Relaxed structures: YScGa2N4

In YScGa2N4, a fraction x of the Sc atoms was replaced by Al. Every composition used one cell of 16 atoms with 2 of these sites, and the atoms and the lattice relaxed.

YScGa2N4 (C2/m), relaxed in PBEsol (VASP):
{"group": "C2/m", "cell": {"a": 5.528, "b": 3.192, "c": 10.182, "beta": 100.44}, "sites": [["Ga", "4i", 0.2476, 0.5, 0.2427], ["N", "4i", 0.1195, 0, 0.3589], ["N", "4i", 0.1249, 0.5, 0.8747], ["Sc", "2a", 0, 0, 0], ["Y", "2d", 0, 0.5, 0.5]]}

YAlGa2N4 (R-3m), relaxed in PBEsol (VASP):
{"group": "R-3m", "cell": {"a": 3.101, "c": 29.837}, "sites": [["Al", "3a", 0, 0, 0], ["Ga", "6c", 0, 0, 0.2542], ["N", "6c", 0, 0, 0.1181], ["N", "6c", 0, 0, 0.3711], ["Y", "3b", 0, 0, 0.5]]}
